Relaxed structures: Sn5GeSi4

In Sn5GeSi4, a fraction x of the Si atoms was replaced by C. Every composition used one cell of 10 atoms with 4 of these sites, and the atoms and the lattice relaxed.

Sn5GeSi4 (Imm2), relaxed in r2SCAN (our DFT code):
{"group": "Imm2", "cell": {"a": 4.27, "b": 21.246, "c": 6.043}, "sites": [["Ge", "2a", 0, 0, 0.4651], ["Si", "4d", 0, 0.0968, 0.2556], ["Si", "4d", 0, 0.2965, 0.2577], ["Sn", "2b", 0, 0.5, 0.2214], ["Sn", "4d", 0, 0.1967, 0.5097], ["Sn", "4d", 0, 0.3956, 0.5087]]}

Sn5GeSi4 (Imm2), relaxed in PBEsol (our DFT code):
{"group": "Imm2", "cell": {"a": 4.258, "b": 21.175, "c": 6.021}, "sites": [["Ge", "2a", 0, 0, 0.4653], ["Si", "4d", 0, 0.0968, 0.2553], ["Si", "4d", 0, 0.2963, 0.2574], ["Sn", "2b", 0, 0.5, 0.2219], ["Sn", "4d", 0, 0.1965, 0.5099], ["Sn", "4d", 0, 0.3954, 0.5088]]}

Sn5GeSi4 (Imm2), relaxed in AM05 (VASP):
{"group": "Imm2", "cell": {"a": 4.274, "b": 21.259, "c": 6.044}, "sites": [["Ge", "2a", 0, 0, 0.5342], ["Si", "4d", 0, 0.0969, 0.7447], ["Si", "4d", 0, 0.2964, 0.7426], ["Sn", "2b", 0, 0.5, 0.7778], ["Sn", "4d", 0, 0.1967, 0.4903], ["Sn", "4d", 0, 0.3956, 0.4914]]}

Sn5GeSi4 (Imm2), relaxed in HISS (our DFT code):
{"group": "Imm2", "cell": {"a": 4.24, "b": 21.102, "c": 6.002}, "sites": [["Ge", "2a", 0, 0, 0.4661], ["Si", "4d", 0, 0.0969, 0.2555], ["Si", "4d", 0, 0.2967, 0.2575], ["Sn", "2b", 0, 0.5, 0.222], ["Sn", "4d", 0, 0.1969, 0.5094], ["Sn", "4d", 0, 0.3958, 0.5085]]}

Sn5GeSi4 (Imm2), relaxed in HSE06 (our DFT code):
{"group": "Imm2", "cell": {"a": 4.265, "b": 21.221, "c": 6.036}, "sites": [["Ge", "2a", 0, 0, 0.5344], ["Si", "4d", 0, 0.097, 0.7446], ["Si", "4d", 0, 0.2966, 0.7425], ["Sn", "2b", 0, 0.5, 0.778], ["Sn", "4d", 0, 0.1968, 0.4903], ["Sn", "4d", 0, 0.3956, 0.4914]]}

Sn5GeSi4 (Imm2), relaxed in LDA (CP2K):
{"group": "Imm2", "cell": {"a": 4.198, "b": 20.889, "c": 5.936}, "sites": [["Ge", "2a", 0, 0, 0.4675], ["Si", "4d", 0, 0.0969, 0.2552], ["Si", "4d", 0, 0.2967, 0.2572], ["Sn", "2b", 0, 0.5, 0.2234], ["Sn", "4d", 0, 0.1968, 0.5091], ["Sn", "4d", 0, 0.3959, 0.5081]]}

Sn5GeSi3C (Cm), relaxed in PBEsol (our DFT code):
{"group": "Cm", "cell": {"a": 21.401, "b": 4.102, "c": 5.823, "beta": 105.58}, "sites": [["C", "2a", 0.2968, 0, 0.5614], ["Ge", "2a", 0.0003, 0, 0.4459], ["Si", "2a", 0.1029, 0, 0.3541], ["Si", "2a", 0.2118, 0.5, 0.971], ["Si", "2a", 0.3961, 0.5, 0.1594], ["Sn", "2a", 0.1049, 0.5, 0.0914], ["Sn", "2a", 0.2104, 0, 0.7016], ["Sn", "2a", 0.3026, 0.5, 0.3731], ["Sn", "2a", 0.3811, 0, 0.8781], ["Sn", "2a", 0.4931, 0, 0.714]]}

Sn5GeSi3C (Cm), relaxed in HISS (our DFT code):
{"group": "Cm", "cell": {"a": 21.311, "b": 4.088, "c": 5.793, "beta": 105.59}, "sites": [["C", "2a", 0.2971, 0, 0.5631], ["Ge", "2a", 0.0003, 0, 0.4504], ["Si", "2a", 0.1027, 0, 0.3538], ["Si", "2a", 0.2104, 0.5, 0.9694], ["Si", "2a", 0.3966, 0.5, 0.1581], ["Sn", "2a", 0.1043, 0.5, 0.0942], ["Sn", "2a", 0.2106, 0, 0.702], ["Sn", "2a", 0.3024, 0.5, 0.3675], ["Sn", "2a", 0.382, 0, 0.8779], ["Sn", "2a", 0.4938, 0, 0.7137]]}

Sn5GeSi3C (Cm), relaxed in HSE06 (our DFT code):
{"group": "Cm", "cell": {"a": 21.438, "b": 4.114, "c": 5.827, "beta": 105.58}, "sites": [["C", "2a", 0.203, 0.5, 0.4374], ["Ge", "2a", 0.4997, 0.5, 0.5505], ["Si", "2a", 0.1034, 0, 0.8417], ["Si", "2a", 0.2894, 0, 0.0304], ["Si", "2a", 0.3972, 0.5, 0.6461], ["Sn", "2a", 0.0064, 0.5, 0.2863], ["Sn", "2a", 0.1183, 0.5, 0.1219], ["Sn", "2a", 0.1976, 0, 0.6317], ["Sn", "2a", 0.2895, 0.5, 0.298], ["Sn", "2a", 0.3956, 0, 0.906]]}

Sn5GeSi2C2 (Cm), relaxed in PBEsol (our DFT code):
{"group": "Cm", "cell": {"a": 20.466, "b": 3.951, "c": 5.687, "beta": 105.74}, "sites": [["C", "2a", 0.2097, 0.5, 0.4543], ["C", "2a", 0.396, 0.5, 0.6434], ["Ge", "2a", 0.4823, 0.5, 0.5473], ["Si", "2a", 0.0944, 0, 0.8313], ["Si", "2a", 0.296, 0, 0.0405], ["Sn", "2a", 0.0025, 0.5, 0.2776], ["Sn", "2a", 0.1218, 0.5, 0.1315], ["Sn", "2a", 0.1974, 0, 0.6439], ["Sn", "2a", 0.3033, 0.5, 0.33], ["Sn", "2a", 0.3967, 0, 0.8501]]}

Sn5GeSi2C2 (Cm), relaxed in AM05 (VASP):
{"group": "Cm", "cell": {"a": 20.535, "b": 3.961, "c": 5.704, "beta": 105.77}, "sites": [["C", "2a", 0.2096, 0.5, 0.4543], ["C", "2a", 0.3958, 0.5, 0.6437], ["Ge", "2a", 0.4825, 0.5, 0.547], ["Si", "2a", 0.0946, 0, 0.8313], ["Si", "2a", 0.2961, 0, 0.0405], ["Sn", "2a", 0.0025, 0.5, 0.2772], ["Sn", "2a", 0.1216, 0.5, 0.1318], ["Sn", "2a", 0.1975, 0, 0.644], ["Sn", "2a", 0.3031, 0.5, 0.3299], ["Sn", "2a", 0.3967, 0, 0.8502]]}

Sn5GeSi2C2 (Cm), relaxed in HISS (our DFT code):
{"group": "Cm", "cell": {"a": 20.373, "b": 3.937, "c": 5.648, "beta": 105.76}, "sites": [["C", "2a", 0.2092, 0.5, 0.4525], ["C", "2a", 0.3963, 0.5, 0.6417], ["Ge", "2a", 0.4829, 0.5, 0.5443], ["Si", "2a", 0.0951, 0, 0.8349], ["Si", "2a", 0.2969, 0, 0.0404], ["Sn", "2a", 0.0016, 0.5, 0.2787], ["Sn", "2a", 0.1204, 0.5, 0.1322], ["Sn", "2a", 0.1976, 0, 0.6465], ["Sn", "2a", 0.3029, 0.5, 0.3294], ["Sn", "2a", 0.3973, 0, 0.8494]]}

Sn5GeSi2C2 (Cm), relaxed in HSE06 (our DFT code):
{"group": "Cm", "cell": {"a": 20.491, "b": 3.96, "c": 5.685, "beta": 105.75}, "sites": [["C", "2a", 0.2093, 0.5, 0.4529], ["C", "2a", 0.3961, 0.5, 0.6422], ["Ge", "2a", 0.4827, 0.5, 0.5454], ["Si", "2a", 0.0948, 0, 0.8339], ["Si", "2a", 0.2966, 0, 0.0403], ["Sn", "2a", 0.002, 0.5, 0.2786], ["Sn", "2a", 0.1209, 0.5, 0.1317], ["Sn", "2a", 0.1975, 0, 0.6457], ["Sn", "2a", 0.303, 0.5, 0.3293], ["Sn", "2a", 0.3971, 0, 0.85]]}

Sn5GeSi2C2 (Cm), relaxed in LDA (CP2K):
{"group": "Cm", "cell": {"a": 20.182, "b": 3.901, "c": 5.596, "beta": 105.74}, "sites": [["C", "2a", 0.2093, 0.5, 0.4532], ["C", "2a", 0.3964, 0.5, 0.6416], ["Ge", "2a", 0.4829, 0.5, 0.5444], ["Si", "2a", 0.0951, 0, 0.8338], ["Si", "2a", 0.2968, 0, 0.0417], ["Sn", "2a", 0.0015, 0.5, 0.2757], ["Sn", "2a", 0.1203, 0.5, 0.1327], ["Sn", "2a", 0.1978, 0, 0.6471], ["Sn", "2a", 0.303, 0.5, 0.3295], ["Sn", "2a", 0.397, 0, 0.8504]]}

Sn5GeSiC3 (Cm), relaxed in PBEsol (our DFT code):
{"group": "Cm", "cell": {"a": 19.604, "b": 3.797, "c": 5.573, "beta": 106.02}, "sites": [["C", "2a", 0.0978, 0, 0.835], ["C", "2a", 0.2005, 0.5, 0.4363], ["C", "2a", 0.4048, 0.5, 0.6585], ["Ge", "2a", 0.5, 0.5, 0.5887], ["Si", "2a", 0.2889, 0, 0.0331], ["Sn", "2a", 0.0065, 0.5, 0.2855], ["Sn", "2a", 0.1174, 0.5, 0.0705], ["Sn", "2a", 0.1833, 0, 0.6365], ["Sn", "2a", 0.3047, 0.5, 0.3439], ["Sn", "2a", 0.396, 0, 0.8621]]}

Sn5GeSiC3 (Cm), relaxed in HISS (our DFT code):
{"group": "Cm", "cell": {"a": 19.535, "b": 3.798, "c": 5.499, "beta": 106.0}, "sites": [["C", "2a", 0.0981, 0, 0.8367], ["C", "2a", 0.2001, 0.5, 0.4364], ["C", "2a", 0.4045, 0.5, 0.6563], ["Ge", "2a", 0, 0, 0.5813], ["Si", "2a", 0.2908, 0, 0.0341], ["Sn", "2a", 0.0055, 0.5, 0.2878], ["Sn", "2a", 0.1154, 0.5, 0.0729], ["Sn", "2a", 0.1842, 0, 0.6417], ["Sn", "2a", 0.304, 0.5, 0.3422], ["Sn", "2a", 0.3972, 0, 0.8607]]}

Sn5GeSiC3 (Cm), relaxed in HSE06 (our DFT code):
{"group": "Cm", "cell": {"a": 19.64, "b": 3.819, "c": 5.545, "beta": 106.0}, "sites": [["C", "2a", 0.098, 0, 0.8362], ["C", "2a", 0.2003, 0.5, 0.4364], ["C", "2a", 0.4046, 0.5, 0.6569], ["Ge", "2a", 0, 0, 0.5836], ["Si", "2a", 0.2902, 0, 0.0338], ["Sn", "2a", 0.0058, 0.5, 0.2874], ["Sn", "2a", 0.1161, 0.5, 0.0724], ["Sn", "2a", 0.1839, 0, 0.64], ["Sn", "2a", 0.3042, 0.5, 0.3423], ["Sn", "2a", 0.3969, 0, 0.8611]]}

Sn5GeC4 (Imm2), relaxed in r2SCAN (our DFT code):
{"group": "Imm2", "cell": {"a": 3.684, "b": 18.445, "c": 5.328}, "sites": [["C", "4d", 0, 0.1031, 0.2559], ["C", "4d", 0, 0.2911, 0.2608], ["Ge", "2a", 0, 0, 0.3996], ["Sn", "2b", 0, 0.5, 0.2208], ["Sn", "4d", 0, 0.1977, 0.5227], ["Sn", "4d", 0, 0.383, 0.5255]]}

Sn5GeC4 (Imm2), relaxed in PBEsol (our DFT code):
{"group": "Imm2", "cell": {"a": 3.63, "b": 18.41, "c": 5.343}, "sites": [["C", "4d", 0, 0.1034, 0.2568], ["C", "4d", 0, 0.2907, 0.2611], ["Ge", "2a", 0, 0, 0.391], ["Sn", "2b", 0, 0.5, 0.225], ["Sn", "4d", 0, 0.1975, 0.5232], ["Sn", "4d", 0, 0.3818, 0.526]]}

Sn5GeC4 (Imm2), relaxed in AM05 (VASP):
{"group": "Imm2", "cell": {"a": 3.639, "b": 18.481, "c": 5.351}, "sites": [["C", "4d", 0, 0.1038, 0.2569], ["C", "4d", 0, 0.2908, 0.2608], ["Ge", "2a", 0, 0, 0.3915], ["Sn", "2b", 0, 0.5, 0.2258], ["Sn", "4d", 0, 0.1978, 0.5229], ["Sn", "4d", 0, 0.3819, 0.5258]]}

Sn5GeC4 (Imm2), relaxed in HISS (our DFT code):
{"group": "Imm2", "cell": {"a": 3.663, "b": 18.244, "c": 5.251}, "sites": [["C", "4d", 0, 0.1035, 0.255], ["C", "4d", 0, 0.2915, 0.2607], ["Ge", "2a", 0, 0, 0.4035], ["Sn", "2b", 0, 0.5, 0.2188], ["Sn", "4d", 0, 0.1978, 0.5225], ["Sn", "4d", 0, 0.3835, 0.5257]]}

Sn5GeC4 (Imm2), relaxed in HSE06 (our DFT code):
{"group": "Imm2", "cell": {"a": 3.676, "b": 18.365, "c": 5.298}, "sites": [["C", "4d", 0, 0.1034, 0.2553], ["C", "4d", 0, 0.2913, 0.2607], ["Ge", "2a", 0, 0, 0.4003], ["Sn", "2b", 0, 0.5, 0.2203], ["Sn", "4d", 0, 0.1976, 0.5228], ["Sn", "4d", 0, 0.3831, 0.5258]]}

Sn5GeC4 (Imm2), relaxed in LDA (CP2K):
{"group": "Imm2", "cell": {"a": 3.607, "b": 18.116, "c": 5.224}, "sites": [["C", "4d", 0, 0.103, 0.2558], ["C", "4d", 0, 0.2915, 0.2606], ["Ge", "2a", 0, 0, 0.4013], ["Sn", "2b", 0, 0.5, 0.2238], ["Sn", "4d", 0, 0.1978, 0.5216], ["Sn", "4d", 0, 0.3834, 0.5244]]}
